Al5N3P2 (R3m)

Al5N3P2 was modelled from In5N3P2 (R3m; itself made from InN by substitution) by replacing In by Al.

Method
The geometry is from r2SCAN (our DFT code, 500 eV cutoff) under symmetry constraints. Values from the hybrid HSE06 (our DFT code), PBEsol (our DFT code) and the machine-learned potential PET-MAD-S 1.6 follow a separate relaxation.

Computing times, on virtual CPUs of a shared AMD EPYC server
Method | k-points | One run
r2SCAN (our DFT code) | 11×11×11 | 2 min on 1 CPU
PBEsol (our DFT code) | 11×11×11 | 74 s on 1 CPU
TM (VASP) | 11×11×11 | not given
HSE06 (our DFT code) | 10×10×10 | 62 s on 12 CPUs
HISS (our DFT code) | 10×10×10 | 62 s on 12 CPUs
PET-MAD-S 1.6 | n/a | under 1 s on 1 CPU
One run is the wall time to compute the 10-atom cell from scratch, at fixed geometry with those k-points, plus any analysis of its bands, orbitals and charges, which differs between methods.

The formation energy's elemental references include orthorhombic P. HSE06 tends to make a metal's bands too wide and its moments too large, so a GGA is often nearer to measurement. The density of states is a broadened average over interpolated bands, and can be 20% or more from the value at the Fermi level itself.

Structure
The crystal is trigonal (R3m). Its primitive cell in POSCAR format:
Al5N3P2
1.0
1.6876 2.923 0
-1.6876 2.923 0
0 -1.9487 14.1596
N P Al
3 2 5
Direct
0.9593 0.9593 0.878
0.7412 0.7412 0.2236
0.3504 0.3504 0.0513
0.5579 0.5579 0.6736
0.1445 0.1445 0.4335
0.0038 0.0038 0.0115
0.6129 0.6129 0.8386
0.1993 0.1993 0.5978
0.7858 0.7858 0.3574
0.3949 0.3949 0.1847

Stability
At 0 K, r2SCAN finds no imaginary vibration at the zone centre.

Properties
Property | r2SCAN | HSE06 | PBEsol | PET-MAD-S 1.6
Formation energy (eV/atom) | −0.910 | −0.830 | −0.788 | −0.943
Volume per atom (Å³) | 13.97 | 13.92 | 13.85 | 13.82
Bulk modulus (GPa) | n/a | n/a | n/a | 135
Density of states at E_F (states/eV per atom) | 0.05 | 0.02 | 0.12 | n/a
Highest phonon at Γ (cm⁻¹) | 762 | n/a | 710 | 781

It has no band gap in r2SCAN, and the states at the Fermi level are mainly P p and Al p. It has none in HSE06 either.